TiMnCo4 (F-43m)

The starting structure is a calculated one from the Alexandria database (agm002322429).

How was it computed?
Structure relaxed by PBEsol in the program VASP. Relaxed separately: the machine-learned potential MACE-MPA-0 and LDA (GPAW).

Computing times, on virtual CPUs of a shared Intel Xeon server
Method | k-points | One run
PBEsol (VASP) | 9×9×9 | not given
LDA (GPAW) | 9×9×9 | 3.3 min on 2 CPUs
MN15-L (VASP) | 9×9×9 | not given
r2SCAN (GPAW) | 9×9×9 | 2.1 min on 8 CPUs
MACE-MPA-0 | n/a | under 1 s on 1 CPU
PBEsol+DMFT (w2dynamics) | 14×14×14 | not given
One run is the wall time to compute the 6-atom cell from scratch, at fixed geometry with those k-points, plus any analysis of its bands, orbitals and charges, which differs between methods. DMFT's k-points and times are for primitive cells, which can have fewer atoms, and one run covers its bands and all the iterations of its loop.

The formation energy's elemental references include antiferromagnetic fcc Mn. The orbital moments come from the runs for the magnetic anisotropy, which add spin-orbit coupling to each method's collinear density on a finer k-mesh than the one listed (in the first method, 12×12×12), with the spins along a cube axis. The element is Mn. Such a moment is a mean over its atoms, is positive along an atom's spin, and counts only what lies near the atom, in a way that differs between programs. In tests, PBEsol's were about right for Ni, but 25 to 40% below the measured ones for Fe and Co. Bulk TiMnCo4 was computed with parallel spins. At its relaxed geometry under PBEsol, one antiparallel start ends within 15 meV per magnetic atom, so the true order is left open.

Where are the atoms?
The crystal is cubic, F-43m (No. 216), with a = 6.533 Å. Its sites are Ti 4a (0, 0, 0); Mn 4c (1/4, 1/4, 1/4); Co 16e (0.125, 0.125, 0.625).

What does the calculation predict?
Formation energy (eV/atom): PBEsol gives −0.168, MACE-MPA-0 gives −0.160, LDA gives −0.134
Spin moment per atom (μB): PBEsol gives 1.29, LDA gives 1.14
Volume per atom (Å³): PBEsol gives 11.62, MACE-MPA-0 gives 12.29, LDA gives 11.22
Orbital moment of the most magnetic element (μB): PBEsol gives 0.024, LDA gives 0.037

It has no band gap in PBEsol, and the states at the Fermi level are mainly Co d. The hybrid HSE06 in the program VASP has no result, as it failed a test of convergence. Dynamical mean-field theory (PBEsol+DMFT in w2dynamics; U = 7.3 eV and J = 0.88 eV on Co d; U = 6 eV and J = 0.76 eV on Mn d; U = 3.7 eV and J = 0.57 eV on Ti d) describes the paramagnet at 600 K. Such results depend on U and J. The paramagnet is a metal whose carriers scatter off the localised d electrons of Mn, so no mass enhancement is given. It has unscreened d moments of up to 3.6 μB.

What is known of its stability?
At 0 K, PBEsol finds no imaginary vibration at the zone centre.